Relaxed structures: HfO2

The crystal structure of HfO2 was changed from fluorite to P42/nmc, Pca21 or P21/c. The composition was held, and the atoms and the lattice relaxed within each structure's symmetry.

HfO2 (P42/nmc), relaxed in LDA (VASP):
{"group": "P4_2/nmc", "origin": 2, "cell": {"a": 3.527, "c": 5.075}, "sites": [["Hf", "2b", 0.25, 0.75, 0.75], ["O", "4d", 0.25, 0.25, 0.0436]]}

HfO2 (Pca21), relaxed in LDA (VASP):
{"group": "Pca2_1", "cell": {"a": 5.166, "b": 4.965, "c": 4.983}, "sites": [["Hf", "4a", 0.0332, 0.7317, 0.7467], ["O", "4a", 0.1313, 0.9268, 0.1108], ["O", "4a", 0.2364, 0.4584, 0.4985]]}

HfO2 (P21/c), relaxed in LDA (VASP):
{"group": "P2_1/c", "cell": {"a": 5.037, "b": 5.128, "c": 5.198, "beta": 99.59}, "sites": [["Hf", "4e", 0.2779, 0.0425, 0.2079], ["O", "4e", 0.0731, 0.1588, 0.8373], ["O", "4e", 0.4462, 0.7415, 0.982]]}
